Computed properties of Pb2BiNbO6 (P4/mmm)

This crystal was derived from Pb2BiVO6 (P4/mmm; itself made from PbTiO3 by substitution) by replacing V by Nb.

How was it computed?
The DFT code relaxed the cell in PBEsol, with the DFT code's soft PAW datasets, plane waves to 420 eV, Gaussian smearing of 0.1 eV. A copy was also relaxed with the machine-learned potential MACE-MPA-0.

Computing times, on virtual CPUs of a shared Intel Xeon (Granite Rapids) server
Method | k-points | One run
PBEsol | 8×8×4 | 79 s on 1 CPU
r2SCAN | 8×8×4 | 52 s on 1 CPU
HSE06 | 4×4×2 | 4 min on 1 CPU
MACE-MPA-0 | n/a | 1 s on 1 CPU
One run is the wall time to compute the 10-atom cell from scratch, at fixed geometry with those k-points, plus any analysis of its bands, orbitals and charges, which differs between methods.

A machine-learned potential finds that this structure, once disturbed, distorts and gains at least 215 meV per atom. The density of states is a broadened average over interpolated bands, and can be 20% or more from the value at the Fermi level itself.

Where are the atoms?
The crystal is tetragonal (P4/mmm). Its primitive cell in POSCAR format:
Pb2BiNbO6
1.0
4.2173 0 0
0 4.2173 0
0 0 8.4216
O Nb Pb Bi
6 1 2 1
Direct
0 0.5 0
0.5 0 0
0.5 0.5 0.7724
0 0.5 0.5
0.5 0 0.5
0.5 0.5 0.2276
0.5 0.5 0
0 0 0.7515
0 0 0.2485
0.5 0.5 0.5

What does the calculation predict?
Formation energy (eV/atom): PBEsol gives −1.481
Volume per atom (Å³): PBEsol gives 14.98, MACE-MPA-0 gives 15.67
Density of states at E_F (states/eV per atom): PBEsol gives 0.21

It has no band gap in PBEsol, and the states at the Fermi level are mainly Pb p, Nb d and O p.

What is known of its stability?
At 0 K, MACE-MPA-0 finds it unstable, with imaginary vibration at the zone centre (down to 265i cm⁻¹).